Relaxed structures: ScCuIn

Films of ScCuIn with (10-10) faces were cut to different thicknesses. Each has the bulk's composition, and bare surfaces. Indices refer to the conventional cell of the ordered crystal (P-62m). The in-plane lattice was held at the bulk's, and all atoms relaxed.

ScCuIn (P-62m), relaxed in PBEsol:
{"group": "P-62m", "cell": {"a": 7.32, "c": 3.481}, "sites": [["Cu", "1a", 0, 0, 0], ["Cu", "2d", "1/3", "2/3", 0.5], ["In", "3g", 0, 0.7301, 0.5], ["Sc", "3f", 0, 0.399, 0]]}

The (10-10) surface of ScCuIn (P-62m), 6.3 Å film, relaxed in r2SCAN:
9
Lattice="7.3649 0 0 0 3.5257 0 0 0 18.0555" pbc="T T F"
Sc 2.177 0 6.589
In 4.674 1.763 7.047
Cu 7.352 1.763 7.045
Cu 3.761 0 9.028
Sc 6.549 0 9.028
In 1.79 1.763 9.028
In 4.674 1.763 11.009
Cu 7.352 1.763 11.011
Sc 2.177 0 11.467

The (10-10) surface of ScCuIn (P-62m), 6.3 Å film, relaxed in PBEsol:
9
Lattice="7.321 0 0 0 3.4805 0 0 0 18.0555" pbc="T T F"
Sc 2.154 0 6.603
In 4.647 1.74 7.063
Cu 7.308 1.74 7.05
Cu 3.749 0 9.028
Sc 6.523 0 9.028
In 1.778 1.74 9.028
In 4.647 1.74 10.992
Cu 7.308 1.74 11.005
Sc 2.154 0 11.452

The (10-10) surface of ScCuIn (P-62m), 12.7 Å film, relaxed in r2SCAN:
18
Lattice="7.3649 0 0 0 3.5257 0 0 0 24.3954" pbc="T T F"
Sc 2.132 0 6.567
In 4.67 1.763 7.045
Cu 7.36 1.763 6.996
Cu 3.72 0 8.944
Sc 6.597 0 8.928
In 1.743 1.763 9.071
In 4.677 1.763 10.698
Cu 0.013 1.763 11.13
Sc 2.23 0 11.587
Sc 5.912 0 12.808
Cu 3.696 1.763 13.266
In 0.994 1.763 13.698
In 5.426 1.763 15.325
Cu 0.038 0 15.452
Sc 2.914 0 15.468
In 0.987 1.763 17.35
Cu 3.678 1.763 17.4
Sc 5.815 0 17.828

The (10-10) surface of ScCuIn (P-62m), 12.7 Å film, relaxed in PBEsol:
18
Lattice="7.321 0 0 0 3.4805 0 0 0 24.3954" pbc="T T F"
Sc 2.106 0 6.603
Cu 7.312 1.74 7.024
In 4.638 1.74 7.072
Cu 3.702 0 8.964
Sc 6.557 0 8.952
In 1.728 1.74 9.088
In 4.659 1.74 10.714
Cu 0.018 1.74 11.138
Sc 2.225 0 11.584
Sc 5.886 0 12.811
Cu 3.679 1.74 13.257
In 0.998 1.74 13.681
In 5.389 1.74 15.307
Cu 0.042 0 15.431
Sc 2.896 0 15.443
In 0.977 1.74 17.324
Cu 3.651 1.74 17.371
Sc 5.767 0 17.793

The (10-10) surface of ScCuIn (P-62m), 19.0 Å film, relaxed in r2SCAN:
27
Lattice="7.3649 0 0 0 3.5257 0 0 0 30.7353" pbc="T T F"
Sc 2.123 0 6.547
In 4.667 1.763 7.03
Cu 7.356 1.763 6.97
Cu 3.711 0 8.925
Sc 6.589 0 8.902
In 1.733 1.763 9.051
In 4.681 1.763 10.67
Cu 0.003 1.763 11.109
Sc 2.24 0 11.551
Sc 5.888 0 12.799
Cu 3.698 1.763 13.242
In 0.991 1.763 13.648
Cu 0.013 0 15.368
Sc 2.963 0 15.368
In 5.403 1.763 15.368
In 0.991 1.763 17.087
Cu 3.698 1.763 17.493
Sc 5.888 0 17.936
Sc 2.24 0 19.185
Cu 0.003 1.763 19.626
In 4.681 1.763 20.065
In 1.733 1.763 21.684
Cu 3.711 0 21.81
Sc 6.589 0 21.833
In 4.667 1.763 23.705
Cu 7.356 1.763 23.766
Sc 2.123 0 24.189

The (10-10) surface of ScCuIn (P-62m), 19.0 Å film, relaxed in PBEsol:
27
Lattice="7.321 0 0 0 3.4805 0 0 0 30.7353" pbc="T T F"
Sc 2.096 0 6.601
Cu 7.305 1.74 7.019
In 4.634 1.74 7.08
Sc 6.547 0 8.948
Cu 3.691 0 8.966
In 1.716 1.74 9.088
In 4.66 1.74 10.708
Cu 0.006 1.74 11.137
Sc 2.232 0 11.567
Sc 5.862 0 12.82
Cu 3.68 1.74 13.254
In 0.995 1.74 13.653
Cu 0.017 0 15.368
Sc 2.942 0 15.368
In 5.366 1.74 15.368
In 0.995 1.74 17.082
Cu 3.68 1.74 17.481
Sc 5.862 0 17.915
Sc 2.232 0 19.169
Cu 0.006 1.74 19.598
In 4.66 1.74 20.027
In 1.716 1.74 21.647
Cu 3.691 0 21.769
Sc 6.547 0 21.788
In 4.634 1.74 23.656
Cu 7.305 1.74 23.716
Sc 2.096 0 24.134
